Relaxed structures: GaInAlN3

Films of GaInAlN3 with (100) faces were cut to different thicknesses. Each has the bulk's composition, and bare surfaces. Indices refer to the conventional cell of the ordered crystal (C2/m). On the hexagonal axes of the simpler crystal in which Ga and In aren't told apart, (100) is of the type {0001}. The in-plane lattice was held at the bulk's, and all atoms relaxed.

The (100) surface of GaInAlN3 (C2/m), 7.5 Å film, relaxed in PBEsol (Quantum ESPRESSO):
12
Lattice="3.0449 0 0 0 5.2949 0 0 0 20.3498" pbc="T T F"
N 1.522 2.598 6.707
In 1.522 4.46 7.63
Ga 0 2.018 7.712
N 1.522 0.849 8.957
N 0 3.559 9.19
Al 0 0.008 10.175
Al 1.522 2.655 10.175
N 0 1.751 11.16
N 1.522 4.461 11.393
Ga 0 3.292 12.638
In 1.522 0.85 12.72
N 1.522 2.712 13.643

The (100) surface of GaInAlN3 (C2/m), 15.0 Å film, relaxed in PBEsol (Quantum ESPRESSO):
24
Lattice="3.0449 0 0 0 5.2949 0 0 0 27.866" pbc="T T F"
N 1.522 2.498 6.696
In 1.522 4.384 7.588
Ga 0 1.96 7.714
N 1.522 0.773 8.956
N 0 3.506 9.152
Al 0 5.262 10.099
Al 1.522 2.684 10.193
N 0 1.703 11.177
N 1.522 4.319 11.392
In 1.522 0.887 12.609
Ga 0 3.587 12.655
N 1.522 2.75 13.829
N 0 5.215 14.037
Ga 1.522 4.378 15.211
In 0 1.783 15.257
N 0 3.646 16.474
N 1.522 0.967 16.689
Al 0 5.281 17.673
Al 1.522 2.703 17.767
N 1.522 4.459 18.714
N 0 1.897 18.91
Ga 1.522 0.71 20.151
In 0 3.581 20.278
N 0 0.172 21.17

The (100) surface of GaInAlN3 (C2/m), 22.5 Å film, relaxed in PBEsol (Quantum ESPRESSO):
36
Lattice="3.0449 0 0 0 5.2949 0 0 0 35.3822" pbc="T T F"
N 1.522 2.46 6.689
In 1.522 4.344 7.579
Ga 0 1.922 7.711
N 1.522 0.733 8.939
N 0 3.471 9.149
Al 0 5.23 10.087
Al 1.522 2.66 10.194
N 0 1.661 11.161
N 1.522 4.288 11.393
In 1.522 0.874 12.594
Ga 0 3.595 12.671
N 1.522 2.735 13.832
N 0 5.182 14.033
In 0 1.786 15.22
Ga 1.522 4.431 15.247
N 0 3.582 16.543
N 1.522 0.865 16.597
Al 0 0.015 17.691
Al 1.522 2.663 17.691
N 0 1.743 18.839
N 1.522 4.46 18.785
Ga 1.522 0.894 20.136
In 0 3.539 20.162
N 0 0.143 21.349
N 1.522 2.59 21.55
Ga 0 1.73 22.711
In 1.522 4.451 22.788
N 1.522 1.037 23.989
N 0 3.664 24.221
Al 1.522 2.665 25.188
Al 0 0.095 25.295
N 0 1.854 26.234
N 1.522 4.592 26.443
Ga 0 3.403 27.671
In 1.522 0.981 27.804
N 1.522 2.865 28.693
